Relaxed structures: Pb4Cd3SnSe8

One point defect at a time was put into Pb4Cd3SnSe8: Pb vacancy (site 3 of 4); Li interstitial. The perfect cell has 32 atoms. Its lattice was held, and the atoms relaxed.

Pb4Cd3SnSe8 (Pm), relaxed in r2SCAN:
{"group": "Pm", "cell": {"a": 8.445, "b": 4.211, "c": 12.076, "beta": 90.1}, "sites": [["Cd", "1a", 0.0047, 0, 0.4979], ["Cd", "1a", 0.9985, 0, 0.9856], ["Cd", "1b", 0.7538, 0.5, 0.7488], ["Pb", "1a", 0.5019, 0, 0.9998], ["Pb", "1b", 0.2448, 0.5, 0.748], ["Pb", "1b", 0.2457, 0.5, 0.2525], ["Pb", "1b", 0.7541, 0.5, 0.2505], ["Se", "1a", 0.5015, 0, 0.2536], ["Se", "1a", 0.5203, 0, 0.7479], ["Se", "1a", 0.9829, 0, 0.7476], ["Se", "1a", 0.9989, 0, 0.2592], ["Se", "1b", 0.2232, 0.5, 0.0013], ["Se", "1b", 0.2309, 0.5, 0.5032], ["Se", "1b", 0.7601, 0.5, 0.5099], ["Se", "1b", 0.768, 0.5, 0.9902], ["Sn", "1a", 0.5107, 0, 0.5039]]}

A neutral Pb vacancy (site 3 of 4) in Pb4Cd3SnSe8 (Pm), 32-atom cell, relaxed in r2SCAN:
31
Lattice="0 8.423 0 -8.4447 -4.2115 -0.0071 0.0101 4.2115 12.0757" pbc="T T T"
Se -6.749 -2.106 -0.007
Pb -4.196 0.093 0.019
Se -6.349 2.106 0.011
Pb -4.196 4.118 0.019
Se -2.054 2.106 0.156
Se -1.686 6.317 0.152
Se -4.031 -0.006 3.035
Pb -6.399 2.106 2.988
Se -4.031 4.218 3.035
Cd -2.057 6.317 3.022
Cd -2.066 2.106 3.065
Pb -6.388 6.317 3.12
Se -0.132 4.208 3.346
Se -0.132 8.427 3.346
Se -2.09 2.106 6.002
Se -2.216 6.317 5.987
Se -6.388 2.106 6.053
Cd -0.021 4.172 6.079
Sn -4.267 4.26 6.148
Se -6.258 6.317 6.08
Sn -4.267 8.375 6.148
Cd -0.021 8.463 6.079
Se -8.411 -0.024 8.863
Se -8.411 4.236 8.863
Se -4.268 4.234 8.925
Se -4.268 8.401 8.925
Pb -6.359 2.106 9.027
Pb -2.144 2.106 8.986
Pb -2.018 6.317 9.014
Cd -8.373 -0.061 11.713
Cd -8.373 4.272 11.713

A neutral Pb vacancy (site 3 of 4) in Pb4Cd3SnSe8 (Pm), 32-atom cell, relaxed in PBEsol:
31
Lattice="0 8.3442 0 -8.3317 -4.1721 -0.0083 0.0118 4.1721 11.9273" pbc="T T T"
Se -6.573 -2.086 0.024
Se -1.97 2.086 0.141
Se -1.764 6.258 0.138
Pb -6.309 2.086 2.918
Se -3.988 -0.003 3.029
Cd -2.035 2.086 3.007
Se -3.988 4.176 3.029
Cd -2.039 6.258 2.983
Pb -6.296 6.258 3.105
Se -0.142 4.171 3.248
Se -0.142 8.345 3.248
Se -2.045 2.086 5.912
Se -2.099 6.258 5.901
Se -6.299 2.086 5.979
Cd -0.005 4.144 5.987
Sn -4.187 4.21 6.021
Sn -4.187 8.307 6.021
Cd -0.005 8.372 5.987
Se -6.227 6.258 6.056
Se -8.273 -0.029 8.787
Se -8.273 4.202 8.787
Pb -6.26 2.086 8.926
Pb -2.105 2.086 8.903
Se -4.198 4.196 8.866
Pb -1.975 6.258 8.906
Se -4.198 8.32 8.866
Cd -8.301 -0.032 11.617
Cd -8.301 4.204 11.617
Pb -4.164 4.233 11.895
Se -6.331 6.258 11.91
Pb -4.164 8.284 11.895

A neutral Li interstitial in Pb4Cd3SnSe8 (Pm), 32-atom cell, relaxed in r2SCAN:
33
Lattice="0 8.423 0 -8.4447 -4.2115 -0.0071 0.0101 4.2115 12.0757" pbc="T T T"
Se -6.581 -2.042 0.045
Pb -4.183 0.074 0.03
Se -6.506 2.17 0.048
Pb -4.183 4.265 0.03
Se -1.989 2.17 0.187
Se -1.953 6.381 0.17
Cd -8.425 0.163 0.419
Cd -8.425 4.176 0.419
Cd -2.091 6.381 3.028
Pb -6.371 -2.042 3.108
Se -4.041 0.075 3.099
Pb -6.321 2.17 3.063
Cd -2.043 2.17 3.087
Se -4.041 4.264 3.099
Se -0.134 4.282 3.179
Se -0.134 8.48 3.179
Se -1.993 6.381 5.909
Sn -4.155 0.094 5.952
Se -6.426 2.17 6.011
Se -2.061 2.17 6.007
Sn -4.155 4.245 5.952
Cd -8.415 0.055 6.099
Cd -8.415 4.285 6.099
Se -6.521 6.381 6.063
Pb -2.249 6.381 8.775
Pb -6.205 2.17 8.905
Se -0.011 4.329 9.009
Se -0.011 8.433 9.009
Pb -2.032 2.17 9.105
Se -4.212 4.277 9.084
Pb -6.408 6.381 9.077
Se -4.212 8.485 9.084
Li -0.104 6.381 10.622

A neutral Li interstitial in Pb4Cd3SnSe8 (Pm), 32-atom cell, relaxed in PBEsol:
33
Lattice="0 8.3442 0 -8.3317 -4.1721 -0.0083 0.0118 4.1721 11.9273" pbc="T T T"
Se -6.448 -2.023 0.042
Pb -4.136 0.072 0.038
Se -6.423 2.149 0.038
Pb -4.136 4.227 0.038
Se -1.949 2.149 0.194
Se -1.928 6.321 0.154
Cd -8.322 0.151 0.403
Cd -8.322 4.148 0.403
Se -3.993 0.071 3.027
Pb -6.237 2.149 3.014
Se -3.993 4.228 3.027
Cd -2.068 6.321 2.988
Pb -6.273 -2.023 3.054
Cd -2.028 2.149 3.074
Se -0.141 4.244 3.148
Se -0.141 8.399 3.148
Se -1.982 6.321 5.832
Sn -4.139 0.075 5.913
Se -6.364 2.149 5.937
Se -1.979 2.149 5.937
Sn -4.139 4.224 5.913
Cd -0.001 4.222 6.04
Se -6.371 6.321 5.99
Cd -0.001 8.421 6.04
Pb -2.196 6.321 8.693
Pb -6.126 2.149 8.807
Se -4.146 4.237 8.919
Se 0.005 4.282 8.907
Se -4.146 8.406 8.919
Se 0.005 8.36 8.907
Pb -2.008 2.149 8.996
Pb -6.304 6.321 8.975
Li -0.082 6.321 10.505
